Relaxed structures: TaCo3

Hydrostatic pressure was applied to TaCo3. The atoms and the lattice relaxed at each pressure.

TaCo3 (Pm-3m), relaxed in r2SCAN (GPAW):
{"group": "Pm-3m", "cell": {"a": 3.609}, "sites": [["Co", "3c", 0, 0.5, 0.5], ["Ta", "1a", 0, 0, 0]]}

TaCo3 (Pm-3m), at 1.5 GPa, relaxed in PBEsol (VASP):
{"group": "Pm-3m", "cell": {"a": 3.581}, "sites": [["Co", "3c", 0, 0.5, 0.5], ["Ta", "1a", 0, 0, 0]]}

TaCo3 (Pm-3m), at 1.5 GPa, relaxed in PBE (GPAW):
{"group": "Pm-3m", "cell": {"a": 3.633}, "sites": [["Co", "3c", 0, 0.5, 0.5], ["Ta", "1a", 0, 0, 0]]}

TaCo3 (Pm-3m), at 1.5 GPa, relaxed in r2SCAN (GPAW):
{"group": "Pm-3m", "cell": {"a": 3.602}, "sites": [["Co", "3c", 0, 0.5, 0.5], ["Ta", "1a", 0, 0, 0]]}

TaCo3 (Pm-3m), at 3 GPa, relaxed in PBEsol (VASP):
{"group": "Pm-3m", "cell": {"a": 3.575}, "sites": [["Co", "3c", 0, 0.5, 0.5], ["Ta", "1a", 0, 0, 0]]}

TaCo3 (Pm-3m), at 3 GPa, relaxed in PBE (GPAW):
{"group": "Pm-3m", "cell": {"a": 3.626}, "sites": [["Co", "3c", 0, 0.5, 0.5], ["Ta", "1a", 0, 0, 0]]}

TaCo3 (Pm-3m), at 3 GPa, relaxed in r2SCAN (GPAW):
{"group": "Pm-3m", "cell": {"a": 3.596}, "sites": [["Co", "3c", 0, 0.5, 0.5], ["Ta", "1a", 0, 0, 0]]}

TaCo3 (Pm-3m), at 4.5 GPa, relaxed in PBEsol (VASP):
{"group": "Pm-3m", "cell": {"a": 3.569}, "sites": [["Co", "3c", 0, 0.5, 0.5], ["Ta", "1a", 0, 0, 0]]}

TaCo3 (Pm-3m), at 4.5 GPa, relaxed in PBE (GPAW):
{"group": "Pm-3m", "cell": {"a": 3.619}, "sites": [["Co", "3c", 0, 0.5, 0.5], ["Ta", "1a", 0, 0, 0]]}

TaCo3 (Pm-3m), at 4.5 GPa, relaxed in r2SCAN (GPAW):
{"group": "Pm-3m", "cell": {"a": 3.59}, "sites": [["Co", "3c", 0, 0.5, 0.5], ["Ta", "1a", 0, 0, 0]]}
